Relaxed structures: HgBa2CuO4

In HgBa2CuO4, every Cu atom was replaced by Mn, Fe, Co or Cd. Each began in the structure of HgBa2CuO4, and the atoms and the lattice relaxed within its symmetry.

HgBa2MnO4 (P4/mmm), spin-polarized, unstable to distortion according to a learned potential, relaxed in PBEsol (GPAW) (doubtful):
{"group": "P4/mmm", "cell": {"a": 3.869, "c": 9.632}, "sites": [["Ba", "2h", 0.5, 0.5, 0.3003], ["Hg", "1a", 0, 0, 0], ["Mn", "1b", 0, 0, 0.5], ["O", "2e", 0, 0.5, 0.5], ["O", "2g", 0, 0, 0.3021]]}

HgBa2CoO4 (P4/mmm), spin-polarized, relaxed in PBEsol (GPAW):
{"group": "P4/mmm", "cell": {"a": 3.753, "c": 9.878}, "sites": [["Ba", "2h", 0.5, 0.5, 0.2961], ["Co", "1b", 0, 0, 0.5], ["Hg", "1a", 0, 0, 0], ["O", "2e", 0, 0.5, 0.5], ["O", "2g", 0, 0, 0.2031]]}

HgBa2CdO4 (P4/mmm), unstable to distortion according to a learned potential, relaxed in PBEsol (GPAW) (doubtful):
{"group": "P4/mmm", "cell": {"a": 4.221, "c": 9.09}, "sites": [["Ba", "2h", 0.5, 0.5, 0.3041], ["Cd", "1b", 0, 0, 0.5], ["Hg", "1a", 0, 0, 0], ["O", "2e", 0, 0.5, 0.5], ["O", "2g", 0, 0, 0.2181]]}

HgBa2CdO4 (P4/mmm), held on the lattice of HgBa2CuO4, relaxed in PBEsol (GPAW):
{"group": "P4/mmm", "cell": {"a": 3.875, "c": 9.577}, "sites": [["Ba", "2h", 0.5, 0.5, 0.2909], ["Cd", "1b", 0, 0, 0.5], ["Hg", "1a", 0, 0, 0], ["O", "2e", 0, 0.5, 0.5], ["O", "2g", 0, 0, 0.2108]]}
